Relaxed structures: Pb3S2Te

In Pb3S2Te, every Pb atom was replaced by Mg, Cd or Sn. Each began in the structure of Pb3S2Te, and the atoms and the lattice relaxed within its symmetry.

Pb3S2Te (Immm), relaxed in PBEsol (VASP):
{"group": "Immm", "cell": {"a": 4.286, "b": 6.14, "c": 12.897}, "sites": [["Pb", "2a", 0, 0, 0], ["Pb", "4i", 0, 0, 0.317], ["S", "4j", 0, 0.5, 0.3377], ["Te", "2d", 0, 0.5, 0]]}

Pb3S2Te (Immm), relaxed in LDA (GPAW):
{"group": "Immm", "cell": {"a": 4.239, "b": 6.065, "c": 12.741}, "sites": [["Pb", "2a", 0, 0, 0], ["Pb", "4i", 0, 0, 0.3173], ["S", "4j", 0, 0.5, 0.338], ["Te", "2d", 0, 0.5, 0]]}

Pb3S2Te (Immm), relaxed in r2SCAN-L (VASP):
{"group": "Immm", "cell": {"a": 4.348, "b": 6.233, "c": 13.09}, "sites": [["Pb", "2c", 0, 0, 0.5], ["Pb", "4i", 0, 0, 0.1832], ["S", "4j", 0, 0.5, 0.163], ["Te", "2b", 0, 0.5, 0.5]]}

Pb3S2Te (Immm), relaxed in B3PW91 (VASP):
{"group": "Immm", "cell": {"a": 4.342, "b": 6.235, "c": 13.101}, "sites": [["Pb", "2c", 0, 0, 0.5], ["Pb", "4i", 0, 0, 0.1826], ["S", "4j", 0, 0.5, 0.1634], ["Te", "2b", 0, 0.5, 0.5]]}

Mg3S2Te (Immm), relaxed in PBEsol (VASP):
{"group": "Immm", "cell": {"a": 3.821, "b": 5.491, "c": 11.54}, "sites": [["Mg", "2a", 0, 0, 0], ["Mg", "4i", 0, 0, 0.3113], ["S", "4j", 0, 0.5, 0.3344], ["Te", "2d", 0, 0.5, 0]]}

Mg3S2Te (Immm), relaxed in LDA (GPAW):
{"group": "Immm", "cell": {"a": 3.783, "b": 5.431, "c": 11.418}, "sites": [["Mg", "2a", 0, 0, 0], ["Mg", "4i", 0, 0, 0.3116], ["S", "4j", 0, 0.5, 0.3345], ["Te", "2d", 0, 0.5, 0]]}

Mg3S2Te (Immm), relaxed in r2SCAN-L (VASP):
{"group": "Immm", "cell": {"a": 3.82, "b": 5.495, "c": 11.538}, "sites": [["Mg", "2a", 0, 0, 0], ["Mg", "4i", 0, 0, 0.3113], ["S", "4j", 0, 0.5, 0.3335], ["Te", "2d", 0, 0.5, 0]]}

Mg3S2Te (Immm), relaxed in B3PW91 (VASP):
{"group": "Immm", "cell": {"a": 3.84, "b": 5.527, "c": 11.618}, "sites": [["Mg", "2a", 0, 0, 0], ["Mg", "4i", 0, 0, 0.3113], ["S", "4j", 0, 0.5, 0.3334], ["Te", "2d", 0, 0.5, 0]]}

Cd3S2Te (Immm), unstable to distortion according to a learned potential, relaxed in r2SCAN (VASP):
{"group": "Immm", "cell": {"a": 3.983, "b": 5.729, "c": 12.078}, "sites": [["Cd", "2a", 0, 0, 0], ["Cd", "4i", 0, 0, 0.3134], ["S", "4j", 0, 0.5, 0.3334], ["Te", "2d", 0, 0.5, 0]]}

Cd3S2Te (Immm), unstable to distortion according to a learned potential, relaxed in PBEsol (VASP):
{"group": "Immm", "cell": {"a": 3.902, "b": 5.69, "c": 12.001}, "sites": [["Cd", "2a", 0, 0, 0], ["Cd", "4i", 0, 0, 0.3127], ["S", "4j", 0, 0.5, 0.3345], ["Te", "2d", 0, 0.5, 0]]}

Cd3S2Te (Immm), unstable to distortion according to a learned potential, relaxed in r2SCAN-L (VASP):
{"group": "Immm", "cell": {"a": 3.991, "b": 5.737, "c": 12.098}, "sites": [["Cd", "2a", 0, 0, 0], ["Cd", "4i", 0, 0, 0.3132], ["S", "4j", 0, 0.5, 0.3336], ["Te", "2d", 0, 0.5, 0]]}

Sn3S2Te (Immm), unstable to distortion according to a learned potential, relaxed in r2SCAN (VASP):
{"group": "Immm", "cell": {"a": 4.234, "b": 6.065, "c": 12.685}, "sites": [["S", "4j", 0, 0.5, 0.1619], ["Sn", "2c", 0, 0, 0.5], ["Sn", "4i", 0, 0, 0.1829], ["Te", "2b", 0, 0.5, 0.5]]}

Sn3S2Te (Immm), unstable to distortion according to a learned potential, relaxed in PBEsol (VASP):
{"group": "Immm", "cell": {"a": 4.183, "b": 5.987, "c": 12.532}, "sites": [["S", "4j", 0, 0.5, 0.161], ["Sn", "2c", 0, 0, 0.5], ["Sn", "4i", 0, 0, 0.1836], ["Te", "2b", 0, 0.5, 0.5]]}

Sn3S2Te (Immm), unstable to distortion according to a learned potential, relaxed in r2SCAN-L (VASP):
{"group": "Immm", "cell": {"a": 4.241, "b": 6.078, "c": 12.708}, "sites": [["S", "4j", 0, 0.5, 0.3382], ["Sn", "2a", 0, 0, 0], ["Sn", "4i", 0, 0, 0.3167], ["Te", "2d", 0, 0.5, 0]]}

Sn3S2Te (Immm), held on the lattice of Pb3S2Te, relaxed in r2SCAN (VASP):
{"group": "Immm", "cell": {"a": 4.342, "b": 6.221, "c": 13.066}, "sites": [["S", "4j", 0, 0.5, 0.3359], ["Sn", "2a", 0, 0, 0], ["Sn", "4i", 0, 0, 0.3171], ["Te", "2d", 0, 0.5, 0]]}

Sn3S2Te (Immm), held on the lattice of Pb3S2Te, relaxed in PBEsol (VASP):
{"group": "Immm", "cell": {"a": 4.283, "b": 6.139, "c": 12.899}, "sites": [["S", "4j", 0, 0.5, 0.337], ["Sn", "2a", 0, 0, 0], ["Sn", "4i", 0, 0, 0.3167], ["Te", "2d", 0, 0.5, 0]]}

Sn3S2Te (Immm), held on the lattice of Pb3S2Te, relaxed in r2SCAN-L (VASP):
{"group": "Immm", "cell": {"a": 4.348, "b": 6.234, "c": 13.089}, "sites": [["S", "4j", 0, 0.5, 0.3359], ["Sn", "2a", 0, 0, 0], ["Sn", "4i", 0, 0, 0.3169], ["Te", "2d", 0, 0.5, 0]]}
